W6PbGe2P3 (Cmm2)

This crystal was modelled from W2SiP (P4mm) by replacing Si by Ge, then replacing 33.3% of the Ge by Pb in an ordered pattern.

r2SCAN: meta-GGA DFT (our DFT code), gave the structure
HSE06: hybrid DFT (our DFT code), relaxed for itself
PBEsol: plane-wave DFT (our DFT code), relaxed for itself
PET-OMAD-S: machine-learned potential, relaxed for itself

Computing times, on virtual CPUs of a shared AMD EPYC server
Method | k-points | One run
r2SCAN (our DFT code) | 7×5×7 | 1.8 min on 1 CPU
PBEsol (our DFT code) | 7×5×7 | 70 s on 1 CPU
r2SCAN+rVV10 (our DFT code) | 7×5×7 | 71 s on 1 CPU
OFR2 (VASP) | 7×5×7 | not given
HSE06 (our DFT code) | 7×5×7 | 67 s on 8 CPUs
PET-OMAD-S | n/a | under 1 s on 1 CPU
One run is the wall time to compute the 12-atom cell from scratch, at fixed geometry with those k-points, plus any analysis of its bands, orbitals and charges, which differs between methods.

The formation energy's elemental references include orthorhombic P. HSE06 tends to make a metal's bands too wide and its moments too large, so a GGA is often nearer to measurement. The density of states is a broadened average over interpolated bands, and can be 20% or more from the value at the Fermi level itself.

{"space_group": "Cmm2 (No. 35)", "abc_angstrom": [4.535, 13.612, 6.149], "angles": [90, 90, 90], "sites": [["Pb", "2a", 0, 0, 0.5481], ["Ge", "4e", 0, 0.3344, 0.5195], ["P", "2b", 0, 0.5, 0.8629], ["P", "4e", 0, 0.1676, 0.8424], ["W", "2a", 0, 0, 0.0149], ["W", "4e", 0, 0.3315, 0.9969], ["W", "2b", 0, 0.5, 0.283], ["W", "4e", 0, 0.1737, 0.288]]}

Property | r2SCAN | HSE06 | PBEsol | PET-OMAD-S
Formation energy (eV/atom) | 0.141 | 0.126 | 0.024 | 0.053
Volume per atom (Å³) | 15.82 | 15.55 | 15.48 | 15.70
Bulk modulus (GPa) | n/a | n/a | 175 | 157
Density of states within 0.4 eV of E_F (states/eV per atom) | 0.44 | 0.37 | 0.44 | n/a
Shear modulus (GPa) | n/a | n/a | 126 | 109
Debye temperature from elasticity (K) | n/a | n/a | 398 | 371

It has no band gap in r2SCAN, and the states at the Fermi level are mainly W d. It has none in HSE06 either.

At 0 K, r2SCAN finds no imaginary vibration at the zone centre. In r2SCAN it is unstable against its elements.